Relaxed structures: Sr2VO4

In Sr2VO4, every Sr atom was replaced by Ca or Pb. Each began in the structure of Sr2VO4, and the atoms and the lattice relaxed within its symmetry.

Ca2VO4 (I4/mmm), spin-polarized, unstable to distortion according to a learned potential, relaxed in r2SCAN (our DFT code):
{"group": "I4/mmm", "cell": {"a": 3.712, "c": 12.019}, "sites": [["Ca", "4e", 0, 0, 0.3521], ["O", "4c", 0, 0.5, 0], ["O", "4e", 0, 0, 0.1649], ["V", "2a", 0, 0, 0]]}

Ca2VO4 (I4/mmm), spin-polarized, unstable to distortion according to a learned potential, relaxed in TM (VASP):
{"group": "I4/mmm", "cell": {"a": 3.73, "c": 12.062}, "sites": [["Ca", "4e", 0, 0, 0.3529], ["O", "4c", 0, 0.5, 0], ["O", "4e", 0, 0, 0.165], ["V", "2a", 0, 0, 0]]}

Pb2VO4 (I4/mmm), spin-polarized, unstable to distortion according to a learned potential, relaxed in TM (VASP):
{"group": "I4/mmm", "cell": {"a": 3.816, "c": 13.043}, "sites": [["O", "4c", 0, 0.5, 0], ["O", "4e", 0, 0, 0.1546], ["Pb", "4e", 0, 0, 0.3493], ["V", "2a", 0, 0, 0]]}

Ca2VO4 (I4/mmm), held on the lattice of Sr2VO4, spin-polarized, relaxed in r2SCAN (our DFT code):
{"group": "I4/mmm", "cell": {"a": 3.795, "c": 12.695}, "sites": [["Ca", "4e", 0, 0, 0.3516], ["O", "4c", 0, 0.5, 0], ["O", "4e", 0, 0, 0.1613], ["V", "2a", 0, 0, 0]]}

Ca2VO4 (I4/mmm), held on the lattice of Sr2VO4, spin-polarized, relaxed in TM (VASP):
{"group": "I4/mmm", "cell": {"a": 3.812, "c": 12.715}, "sites": [["Ca", "4e", 0, 0, 0.3525], ["O", "4c", 0, 0.5, 0], ["O", "4e", 0, 0, 0.1615], ["V", "2a", 0, 0, 0]]}
